Computed properties of Na2LiFeF6 (P-3m1)

Na2LiFeF6 was built from Rb2LiFeF6 (P-3m1; itself made from CsNiF3 by substitution) by replacing Rb by Na.

Method
Structure relaxed by PBE in the program Quantum ESPRESSO. Also run on that structure: the hybrid HSEsol (VASP). Relaxed separately: local-orbital PBE+U (SIESTA; U = 4.5 eV on Fe 3d) and the machine-learned potential SevenNet-0.

Computing times, on virtual CPUs of a shared server
Method | k-points | One run
PBE (Quantum ESPRESSO) | 5×5×5 | 2.5 min on 2 CPUs
PBE+U (SIESTA) | 5×5×5 | not given
r2SCAN (VASP) | 5×5×5 | not given
HSEsol (VASP) | 3×3×3 | not given
SevenNet-0 | n/a | under 1 s on 1 CPU
One run is the wall time to compute the 10-atom cell from scratch, at fixed geometry with those k-points, plus any analysis of its bands, orbitals and charges, which differs between methods.

A machine-learned potential finds that this structure, once disturbed, distorts and gains at least 69 meV per atom. The spins were started parallel, and another order may lie lower.

Structure
The crystal is trigonal (P-3m1). Its primitive cell in extended XYZ format, in Å:
10
Lattice="5.5598 0 0 -2.7799 4.8149 0 0 0 4.9956" pbc="T T T"
Li 0 0 0
F 1.468 4.057 1.246
F 2.78 3.3 3.75
F 0 1.515 1.246
F 4.248 0.758 3.75
F 1.312 0.758 3.75
F -1.468 4.057 1.246
Fe 0 0 2.498
Na 0 3.21 4.527
Na 2.78 1.605 0.469

Na has 3 F at 2.41 Å.

Properties
Property | PBE | HSEsol | PBE+U | SevenNet-0
Band gap (eV) | 1.61 | 4.84 | 3.40 | n/a
Formation energy (eV/atom) | −2.493 | n/a | n/a | n/a
Spin moment per atom (μB) | 0.50 | 0.50 | 0.50 | n/a
Volume per atom (Å³) | 13.37 | n/a | 13.05 | 13.83
Highest TO phonon at Γ (cm⁻¹) | 619 | n/a | 670 | 586

In PBE the valence edge is mainly F p and Fe d; the conduction edge is mainly Fe d. In VASP, PBE gives a band gap of 1.44 eV.

Stability
At 0 K, PBE finds it unstable, with imaginary vibration at the zone centre (down to 117i cm⁻¹).